Tetragonal Cu2YGaSe4 from first principles

Cu2YGaSe4 was derived from Cu2InGaSe4 (I-42m) by replacing In by Y.

We optimised the atoms and lattice with plane-wave r2SCAN in our DFT code, keeping the symmetry. For comparison we relaxed it with the hybrid HSE06 (our DFT code), PBEsol (our DFT code) and the machine-learned potential MACE-MPA-0+D3(BJ).

Computing times, on virtual CPUs of a shared AMD EPYC server
Method | k-points | One run
r2SCAN (our DFT code) | 7×7×7 | 1.8 min on 1 CPU
PBEsol (our DFT code) | 7×7×7 | 51 s on 1 CPU
MS2 (GPAW) | 7×7×7 | not given
HSE06 (our DFT code) | 3×3×3 | 78 s on 1 CPU
HSEsol (VASP) | 3×3×3 | not given
MACE-MPA-0+D3(BJ) | n/a | under 1 s on 1 CPU
One run is the wall time to compute the 8-atom cell from scratch, at fixed geometry with those k-points, plus any analysis of its bands, orbitals and charges, which differs between methods. Semilocal runs correct the energies, forces and stresses of HSE06 (our DFT code) and HSEsol (VASP) for a coarse k-mesh, and a single run's time leaves them out.

The HSE06 k-mesh is coarse, which can put its gap about 0.1 eV off.

Property | r2SCAN | HSE06 | PBEsol | MACE-MPA-0+D3(BJ)
Band gap (eV) | 1.28 | 2.14 | 0.96 | n/a
Formation energy (eV/atom) | −0.892 | −0.946 | −0.720 | −0.714
Volume per atom (Å³) | 24.02 | 24.43 | 23.45 | 23.49
Harmonic-mean electron mass (m_e) | 0.661 | n/a | n/a | n/a
Harmonic-mean hole mass (m_e) | 0.71 | n/a | 0.62 | n/a
Highest TO phonon at Γ (cm⁻¹) | 247 | n/a | 247 | 243

In r2SCAN the gap is indirect; the valence edge is mainly Cu d and Se p; the conduction edge is mainly Y d and Ga s.

At 0 K, r2SCAN finds no imaginary vibration at the zone centre, though PBEsol finds almost no stiffness against one strain.

data_Cu2YGaSe4
_symmetry_space_group_name_H-M 'I-42m'
_symmetry_Int_Tables_number 121
_cell_length_a 5.959
_cell_length_b 5.959
_cell_length_c 10.826
_cell_angle_alpha 90
_cell_angle_beta 90
_cell_angle_gamma 90
loop_
_atom_site_label
_atom_site_fract_x
_atom_site_fract_y
_atom_site_fract_z
Cu1 0 0.5 0.25
Ga1 0 0 0.5
Se1 0.2742 0.2742 0.1374
Y1 0 0 0

Y has 4 Se at 2.75 Å; Ga has 4 Se at 2.42 Å; Cu has 4 Se at 2.44 Å.